Crystal record: Ca2ScTaO6 (R-3)

Ca2ScTaO6 was built from Ca2BiTaO6 (R-3) by replacing Bi by Sc.

The geometry is from r2SCAN (our DFT code, 500 eV cutoff) under symmetry constraints. Single-point runs followed with the hybrid HSE06 (VASP). Values from PBEsol (our DFT code) and the machine-learned potential SevenNet-0 follow a separate relaxation.

Computing times, on virtual CPUs of a shared Intel Xeon server
Method | k-points | One run
r2SCAN (our DFT code) | 5×5×5 | 54 s on 1 CPU
PBEsol (our DFT code) | 5×5×5 | 28 s on 1 CPU
MS0 (VASP) | 5×5×5 | not given
r2SCAN+D3(BJ)-ATM (our DFT code) | 5×5×5 | 23 s on 1 CPU
M11 (VASP) | 3×3×3 | not given
HSE06 (VASP) | 3×3×3 | not given
HSE06+BSE (VASP) | 5×5×5 | not given
SevenNet-0 | n/a | under 1 s on 1 CPU
One run is the wall time to compute the 10-atom cell from scratch, at fixed geometry with those k-points, plus any analysis of its bands, orbitals and charges, which differs between methods. The time of a method with +BSE in its name includes its semilocal bands and screening, but not the run whose gap it borrows.

Trigonal, R-3 (No. 148, hexagonal axes), with a = 5.602 Å, c = 13.647 Å
O 18f (0.0138, 0.4196, 1/4)
Ca 6c (0, 0, 0.2574)
Ta 3b (0, 0, 1/2)
Sc 3a (0, 0, 0)

Ca has 3 O at 2.32 Å; Sc has 6 O at 2.09 Å; Ta has 6 O at 1.98 Å.

Band gap (eV): r2SCAN gives 4.27, HSE06 gives 5.35, PBEsol gives 3.73
Formation energy (eV/atom): r2SCAN gives −3.478, PBEsol gives −3.270, SevenNet-0 gives −3.233
Volume per atom (Å³): r2SCAN gives 12.37, PBEsol gives 12.24, SevenNet-0 gives 12.72
Bulk modulus (GPa): PBEsol gives 161, SevenNet-0 gives 147
Harmonic-mean electron mass (m_e): r2SCAN gives 0.829, PBEsol gives 0.795
Harmonic-mean hole mass (m_e): r2SCAN gives 0.76, PBEsol gives 0.72
Mean electronic permittivity: r2SCAN gives 4.28, PBEsol gives 4.70

In r2SCAN the gap is direct; the valence edge is mainly O p; the conduction edge is mainly Ta d and Sc d. M11 typically makes a semiconductor's gap 4.2 eV too wide. The hybrid M11 in the program VASP disagrees on the band gap, giving 10.98 eV. Excitons were added by the Bethe-Salpeter equation (HSE06+BSE, in VASP), on r2SCAN bands moved rigidly to the gap of HSE06. In tests, such excitons' binding energies lay 10 to 90% above those of published calculations. The ions are held still. In a polar crystal their screening weakens the real binding, at times severalfold if it is well under 1 eV. The equation's k-mesh and limited bands can put its refractive index 5% off, or 10% near the absorption edge. HSE06's gap is often 1 to 3 eV too narrow in a wide-gap crystal, and about 1 eV in a thin film, which puts the excitons too low by as much, and an index up to 15% too high. In HSE06+BSE, the lowest direct exciton's binding energy is 0.64 eV, the lowest bright exciton's energy is 4.80 eV and the mean refractive index at 589 nm is 2.14. The binding energy counts from the smallest direct gap, and that exciton is dark or weak.

A sample of this composition has been made, with a cell that fits P21/c (Barnes et al., 2006).

At 0 K, r2SCAN finds it unstable, with imaginary vibration at the zone centre (down to 87i cm⁻¹).